Relaxed structures: CuMnAs

In CuMnAs, every Cu atom was replaced by Ag or Au. Each began in the structure of CuMnAs, and the atoms and the lattice relaxed within its symmetry.

AuMnAs (P4/nmm), held on the lattice of CuMnAs, spin-polarized, relaxed in PBE (GPAW):
{"group": "P4/nmm", "origin": 2, "cell": {"a": 3.681, "c": 6.438}, "sites": [["As", "2c", 0.25, 0.25, 0.8097], ["Au", "2b", 0.25, 0.75, 0.5], ["Mn", "2c", 0.25, 0.25, 0.1606]]}
